Relaxed structures: YbZnSn

The outermost plane of Sn on both faces of a (11-20) film of YbZnSn was replaced by Si, In or Pb. The film has 24 atoms in its cell. They relaxed, at the in-plane lattice that an earlier step gave it.

A (11-20) film of YbZnSn, about 9 Å thick, relaxed in PBEsol:
24
Lattice="7.1882 0 0 0 7.9638 0 0 0 19.8982" pbc="T T F"
Sn 1.596 1.387 6.358
Sn 5.19 6.576 6.358
Zn 5.959 1.213 6.512
Yb 3.592 3.93 6.516
Yb 7.186 4.034 6.516
Zn 2.365 6.751 6.512
Yb 3.623 0.016 8.793
Zn 2.138 2.627 8.782
Sn 5.228 2.65 8.775
Sn 1.634 5.313 8.775
Zn 5.732 5.337 8.782
Yb 0.029 7.948 8.793
Sn 1.634 1.332 11.123
Zn 5.732 1.355 11.117
Yb 0.029 3.966 11.105
Yb 3.623 3.998 11.105
Zn 2.138 6.609 11.117
Sn 5.228 6.632 11.123
Yb 7.186 0.052 13.383
Zn 2.365 2.769 13.386
Zn 5.959 5.195 13.386
Yb 3.592 7.912 13.383
Sn 5.19 2.594 13.54
Sn 1.596 5.369 13.54

A (11-20) film of YbZnSn, about 9 Å thick, relaxed in r2SCAN:
24
Lattice="7.1882 0 0 0 7.9638 0 0 0 19.8982" pbc="T T F"
Sn 1.585 1.382 6.31
Sn 5.18 6.582 6.31
Yb 3.596 3.914 6.448
Yb 0.001 4.05 6.448
Zn 5.962 1.222 6.465
Zn 2.368 6.742 6.465
Yb 3.618 0.003 8.775
Zn 2.163 2.626 8.758
Sn 5.211 2.651 8.763
Sn 1.617 5.312 8.763
Zn 5.758 5.338 8.758
Yb 0.024 7.961 8.775
Sn 1.617 1.33 11.135
Zn 5.758 1.356 11.14
Yb 0.024 3.979 11.123
Yb 3.618 3.985 11.123
Zn 2.163 6.608 11.14
Sn 5.211 6.633 11.135
Zn 2.368 2.76 13.433
Zn 5.962 5.204 13.433
Yb 0.001 0.068 13.45
Yb 3.596 7.896 13.45
Sn 5.18 2.6 13.588
Sn 1.585 5.364 13.588

A (11-20) film of YbZnSn, about 9 Å thick, with Si for the outermost Sn, relaxed in PBEsol:
24
Lattice="7.1882 0 0 0 7.9638 0 0 0 20.179" pbc="T T F"
Zn 4.754 0.948 6.551
Zn 1.16 7.016 6.551
Si 2.205 1.41 6.723
Si 5.8 6.554 6.723
Yb 0.192 3.773 6.762
Yb 3.786 4.191 6.762
Yb 0.087 0.21 8.838
Yb 3.681 7.754 8.838
Zn 2.372 2.564 8.92
Sn 5.336 2.665 8.932
Sn 1.742 5.298 8.932
Zn 5.966 5.4 8.92
Sn 1.742 1.316 11.246
Sn 5.336 6.647 11.246
Zn 5.966 1.418 11.259
Yb 3.681 3.772 11.341
Yb 0.087 4.192 11.341
Zn 2.372 6.546 11.259
Yb 3.786 0.209 13.417
Yb 0.192 7.755 13.417
Si 5.8 2.572 13.456
Si 2.205 5.392 13.456
Zn 1.16 3.034 13.628
Zn 4.754 4.93 13.628

A (11-20) film of YbZnSn, about 9 Å thick, with In for the outermost Sn, relaxed in PBEsol:
24
Lattice="7.1882 0 0 0 7.9638 0 0 0 20.179" pbc="T T F"
In 1.628 1.35 6.402
In 5.222 6.614 6.402
Zn 5.817 1.304 6.608
Yb 3.641 3.897 6.61
Yb 0.047 4.067 6.61
Zn 2.223 6.659 6.608
Yb 3.629 0.007 8.855
Zn 2.151 2.613 8.902
Zn 5.745 5.351 8.902
Yb 0.035 7.956 8.855
Sn 5.269 2.68 8.953
Sn 1.675 5.284 8.953
Sn 1.675 1.302 11.226
Sn 5.269 6.661 11.226
Zn 5.745 1.369 11.277
Yb 0.035 3.975 11.324
Yb 3.629 3.989 11.324
Zn 2.151 6.595 11.277
Yb 0.047 0.085 13.569
Zn 2.223 2.678 13.571
Zn 5.817 5.286 13.571
Yb 3.641 7.879 13.569
In 5.222 2.632 13.777
In 1.628 5.332 13.777

A (11-20) film of YbZnSn, about 9 Å thick, with In for the outermost Sn, relaxed in r2SCAN:
24
Lattice="7.1882 0 0 0 7.9638 0 0 0 20.179" pbc="T T F"
In 1.624 1.349 6.344
In 5.218 6.615 6.344
Zn 5.824 1.31 6.559
Yb 3.643 3.89 6.553
Yb 0.048 4.073 6.553
Zn 2.23 6.654 6.559
Yb 0.028 0.004 8.828
Yb 3.622 7.96 8.828
Zn 2.175 2.614 8.889
Sn 5.248 2.68 8.942
Sn 1.654 5.284 8.942
Zn 5.769 5.349 8.889
Sn 1.654 1.302 11.237
Sn 5.248 6.662 11.237
Zn 5.769 1.368 11.29
Zn 2.175 6.596 11.29
Yb 0.028 3.985 11.351
Yb 3.622 3.978 11.351
Yb 0.048 0.092 13.626
Zn 2.23 2.672 13.62
Zn 5.824 5.291 13.62
Yb 3.643 7.872 13.626
In 5.218 2.633 13.835
In 1.624 5.331 13.835

A (11-20) film of YbZnSn, about 9 Å thick, with Pb for the outermost Sn, relaxed in PBEsol:
24
Lattice="7.1882 0 0 0 7.9638 0 0 0 20.179" pbc="T T F"
Pb 1.626 1.35 6.34
Pb 5.22 6.614 6.34
Zn 5.853 1.341 6.637
Yb 3.655 3.908 6.635
Yb 0.061 4.056 6.635
Zn 2.258 6.623 6.637
Yb 0.02 0.002 8.882
Zn 2.158 2.629 8.89
Zn 5.752 5.335 8.89
Yb 3.614 7.962 8.882
Sn 5.229 2.659 8.973
Sn 1.635 5.304 8.973
Sn 1.635 1.322 11.206
Sn 5.229 6.641 11.206
Zn 5.752 1.353 11.289
Yb 0.02 3.984 11.297
Yb 3.614 3.98 11.297
Zn 2.158 6.611 11.289
Yb 0.061 0.074 13.544
Zn 2.258 2.641 13.542
Zn 5.853 5.323 13.542
Yb 3.655 7.89 13.544
Pb 5.22 2.632 13.839
Pb 1.626 5.332 13.839

A (11-20) film of YbZnSn, about 9 Å thick, with Pb for the outermost Sn, relaxed in r2SCAN:
24
Lattice="7.1882 0 0 0 7.9638 0 0 0 20.179" pbc="T T F"
Pb 1.614 1.346 6.296
Pb 5.208 6.617 6.296
Zn 5.865 1.346 6.589
Yb 3.653 3.895 6.569
Yb 0.058 4.068 6.569
Zn 2.271 6.618 6.589
Yb 0.019 0.013 8.866
Zn 2.18 2.63 8.875
Zn 5.774 5.334 8.875
Yb 3.613 7.951 8.866
Sn 5.211 2.658 8.955
Sn 1.617 5.306 8.955
Sn 1.617 1.324 11.224
Sn 5.211 6.64 11.224
Zn 5.774 1.352 11.304
Yb 0.019 3.995 11.313
Yb 3.613 3.969 11.313
Zn 2.18 6.612 11.304
Yb 0.058 0.087 13.61
Zn 2.271 2.636 13.59
Zn 5.865 5.328 13.59
Yb 3.653 7.877 13.61
Pb 5.208 2.635 13.883
Pb 1.614 5.328 13.883
